Relaxed structures: BiMn2SbO6

In BiMn2SbO6, every Bi atom was replaced by Sc or As. Each began in the structure of BiMn2SbO6, and the atoms and the lattice relaxed within its symmetry.

BiMn2SbO6 (R3), spin-polarized, relaxed in PBE (VASP):
{"group": "R3", "cell": {"a": 5.598, "c": 14.099}, "sites": [["Bi", "3a", 0, 0, 0.0003], ["Mn", "3a", 0, 0, 0.212], ["Mn", "3a", 0, 0, 0.7207], ["O", "9b", 0.1195, 0.3545, 0.2823], ["O", "9b", 0.1218, 0.7709, 0.7872], ["Sb", "3a", 0, 0, 0.5121]]}

ScMn2SbO6 (R3), spin-polarized, not the ground state, relaxed in PBE (VASP):
{"group": "R3", "cell": {"a": 5.386, "c": 14.215}, "sites": [["Mn", "3a", 0, 0, 0.2317], ["Mn", "3a", 0, 0, 0.7356], ["O", "9b", 0.0063, 0.6303, 0.7784], ["O", "9b", 0.0235, 0.3055, 0.6075], ["Sb", "3a", 0, 0, 0.517], ["Sc", "3a", 0, 0, 0.012]]}
